Relaxed structures: Nb2CN

In Nb2CN, every N atom was replaced by O or P. Each began in the structure of Nb2CN, and the atoms and the lattice relaxed within its symmetry.

Nb2CN (P3m1), relaxed in PBE (VASP):
{"group": "P3m1", "cell": {"a": 3.312, "c": 5.776}, "sites": [["C", "1b", "1/3", "2/3", 0.369], ["N", "1c", "2/3", "1/3", 0.8681], ["Nb", "1b", "1/3", "2/3", 0.0169], ["Nb", "1c", "2/3", "1/3", 0.5159]]}

Nb2CP (P3m1), unstable to distortion according to a learned potential, relaxed in PBE (VASP):
{"group": "P3m1", "cell": {"a": 3.407, "c": 6.726}, "sites": [["C", "1b", "1/3", "2/3", 0.3763], ["Nb", "1b", "1/3", "2/3", 0.0698], ["Nb", "1c", "2/3", "1/3", 0.4753], ["P", "1c", "2/3", "1/3", 0.8485]]}

Nb2CO (P3m1), held on the lattice of Nb2CN, relaxed in PBE (VASP):
{"group": "P3m1", "cell": {"a": 3.313, "c": 5.771}, "sites": [["C", "1b", "1/3", "2/3", 0.384], ["Nb", "1b", "1/3", "2/3", 0.0421], ["Nb", "1c", "2/3", "1/3", 0.4983], ["O", "1c", "2/3", "1/3", 0.8456]]}
